Relaxed structures: KC2N2I

A uniaxial stress strained KC2N2I along [010]. Positive strain is tensile. The atoms and the rest of the lattice relaxed, so that the only stress is the imposed one.

KC2N2I (C2/m), relaxed in r2SCAN (VASP):
{"group": "C2/m", "cell": {"a": 7.376, "b": 4.527, "c": 9.013, "beta": 93.2}, "sites": [["C", "4i", 0.1166, 0.5, 0.2718], ["I", "2d", 0, 0.5, 0.5], ["K", "2a", 0, 0, 0], ["N", "4i", 0.1728, 0.5, 0.153]]}

KC2N2I (C2/m), relaxed in mBEEF (VASP):
{"group": "C2/m", "cell": {"a": 7.532, "b": 4.551, "c": 9.056, "beta": 91.51}, "sites": [["C", "4i", 0.1142, 0.5, 0.2717], ["I", "2d", 0, 0.5, 0.5], ["K", "2a", 0, 0, 0], ["N", "4i", 0.1685, 0.5, 0.152]]}

KC2N2I (C2/m), relaxed in HSE06 (VASP):
{"group": "C2/m", "cell": {"a": 7.606, "b": 4.573, "c": 9.299, "beta": 92.78}, "sites": [["C", "4i", 0.1067, 0.5, 0.7315], ["I", "2d", 0, 0.5, 0.5], ["K", "2a", 0, 0, 0], ["N", "4i", 0.1578, 0.5, 0.8516]]}

KC2N2I (C2/m), -1% uniaxial strain along [010], relaxed in r2SCAN (VASP):
{"group": "C2/m", "cell": {"a": 7.371, "b": 4.484, "c": 9.059, "beta": 92.97}, "sites": [["C", "4i", 0.1173, 0.5, 0.2728], ["I", "2d", 0, 0.5, 0.5], ["K", "2a", 0, 0, 0], ["N", "4i", 0.1732, 0.5, 0.1543]]}

KC2N2I (C2/m), -1% uniaxial strain along [010], relaxed in PBEsol (VASP):
{"group": "C2/m", "cell": {"a": 7.336, "b": 4.44, "c": 9.153, "beta": 91.25}, "sites": [["C", "4i", 0.1148, 0.5, 0.2731], ["I", "2d", 0, 0.5, 0.5], ["K", "2a", 0, 0, 0], ["N", "4i", 0.1687, 0.5, 0.1531]]}

KC2N2I (C2/m), -1% uniaxial strain along [010], relaxed in mBEEF (VASP):
{"group": "C2/m", "cell": {"a": 7.555, "b": 4.506, "c": 9.093, "beta": 91.05}, "sites": [["C", "4i", 0.1143, 0.5, 0.2721], ["I", "2d", 0, 0.5, 0.5], ["K", "2a", 0, 0, 0], ["N", "4i", 0.1685, 0.5, 0.1525]]}

KC2N2I (C2/m), -1% uniaxial strain along [010], relaxed in HSE06 (VASP):
{"group": "C2/m", "cell": {"a": 7.628, "b": 4.532, "c": 9.331, "beta": 93.1}, "sites": [["C", "4i", 0.1065, 0.5, 0.7312], ["I", "2d", 0, 0.5, 0.5], ["K", "2a", 0, 0, 0], ["N", "4i", 0.1575, 0.5, 0.8511]]}

KC2N2I (C2/m), +1% uniaxial strain along [010], relaxed in r2SCAN (VASP):
{"group": "C2/m", "cell": {"a": 7.35, "b": 4.574, "c": 8.984, "beta": 93.66}, "sites": [["C", "4i", 0.1163, 0.5, 0.2715], ["I", "2d", 0, 0.5, 0.5], ["K", "2a", 0, 0, 0], ["N", "4i", 0.1728, 0.5, 0.1527]]}

KC2N2I (C2/m), +1% uniaxial strain along [010], relaxed in PBEsol (VASP):
{"group": "C2/m", "cell": {"a": 7.292, "b": 4.53, "c": 9.091, "beta": 92.01}, "sites": [["C", "4i", 0.1142, 0.5, 0.2721], ["I", "2d", 0, 0.5, 0.5], ["K", "2a", 0, 0, 0], ["N", "4i", 0.1684, 0.5, 0.1519]]}

KC2N2I (C2/m), +1% uniaxial strain along [010], relaxed in mBEEF (VASP) (doubtful: differences from other cells or methods may come from unequal k-meshes, smearings or other settings):
{"group": "C2/m", "cell": {"a": 7.53, "b": 4.597, "c": 9.028, "beta": 91.26}, "sites": [["C", "4i", 0.1128, 0.5, 0.2699], ["I", "2d", 0, 0.5, 0.5], ["K", "2a", 0, 0, 0], ["N", "4i", 0.1667, 0.5, 0.1496]]}

KC2N2I (C2/m), +1% uniaxial strain along [010], relaxed in HSE06 (VASP):
{"group": "C2/m", "cell": {"a": 7.579, "b": 4.624, "c": 9.238, "beta": 91.87}, "sites": [["C", "4i", 0.1076, 0.5, 0.7316], ["I", "2d", 0, 0.5, 0.5], ["K", "2a", 0, 0, 0], ["N", "4i", 0.1596, 0.5, 0.8516]]}

KC2N2I (C2/m), +2% uniaxial strain along [010], relaxed in r2SCAN (VASP):
{"group": "C2/m", "cell": {"a": 7.325, "b": 4.619, "c": 8.955, "beta": 94.11}, "sites": [["C", "4i", 0.116, 0.5, 0.2712], ["I", "2d", 0, 0.5, 0.5], ["K", "2a", 0, 0, 0], ["N", "4i", 0.1728, 0.5, 0.1524]]}

KC2N2I (C2/m), +2% uniaxial strain along [010], relaxed in PBEsol (VASP):
{"group": "C2/m", "cell": {"a": 7.27, "b": 4.575, "c": 9.06, "beta": 92.43}, "sites": [["C", "4i", 0.114, 0.5, 0.2718], ["I", "2d", 0, 0.5, 0.5], ["K", "2a", 0, 0, 0], ["N", "4i", 0.1684, 0.5, 0.1515]]}

KC2N2I (C2/m), +2% uniaxial strain along [010], relaxed in mBEEF (VASP) (doubtful: differences from other cells or methods may come from unequal k-meshes, smearings or other settings):
{"group": "C2/m", "cell": {"a": 7.508, "b": 4.642, "c": 8.989, "beta": 91.8}, "sites": [["C", "4i", 0.1129, 0.5, 0.2697], ["I", "2d", 0, 0.5, 0.5], ["K", "2a", 0, 0, 0], ["N", "4i", 0.1671, 0.5, 0.1493]]}

KC2N2I (C2/m), +2% uniaxial strain along [010], relaxed in HSE06 (VASP):
{"group": "C2/m", "cell": {"a": 7.558, "b": 4.669, "c": 9.195, "beta": 91.29}, "sites": [["C", "4i", 0.108, 0.5, 0.7317], ["I", "2d", 0, 0.5, 0.5], ["K", "2a", 0, 0, 0], ["N", "4i", 0.1604, 0.5, 0.8518]]}

KC2N2I (C2/m), +2% uniaxial strain along [010], other dimensions held, relaxed in r2SCAN (VASP):
{"group": "C2/m", "cell": {"a": 7.377, "b": 4.619, "c": 9.015, "beta": 93.17}, "sites": [["C", "4i", 0.1148, 0.5, 0.2708], ["I", "2d", 0, 0.5, 0.5], ["K", "2a", 0, 0, 0], ["N", "4i", 0.1706, 0.5, 0.1519]]}

KC2N2I (C2/m), +2% uniaxial strain along [010], other dimensions held, relaxed in PBEsol (VASP):
{"group": "C2/m", "cell": {"a": 7.314, "b": 4.575, "c": 9.123, "beta": 91.59}, "sites": [["C", "4i", 0.1125, 0.5, 0.2716], ["I", "2d", 0, 0.5, 0.5], ["K", "2a", 0, 0, 0], ["N", "4i", 0.1661, 0.5, 0.1513]]}

KC2N2I (C2/m), +2% uniaxial strain along [010], other dimensions held, relaxed in mBEEF (VASP):
{"group": "C2/m", "cell": {"a": 7.53, "b": 4.642, "c": 9.056, "beta": 91.51}, "sites": [["C", "4i", 0.1124, 0.5, 0.2708], ["I", "2d", 0, 0.5, 0.5], ["K", "2a", 0, 0, 0], ["N", "4i", 0.1663, 0.5, 0.1509]]}

KC2N2I (C2/m), +2% uniaxial strain along [010], other dimensions held, relaxed in HSE06 (VASP):
{"group": "C2/m", "cell": {"a": 7.601, "b": 4.669, "c": 9.272, "beta": 92.3}, "sites": [["C", "4i", 0.106, 0.5, 0.7319], ["I", "2d", 0, 0.5, 0.5], ["K", "2a", 0, 0, 0], ["N", "4i", 0.1574, 0.5, 0.8519]]}
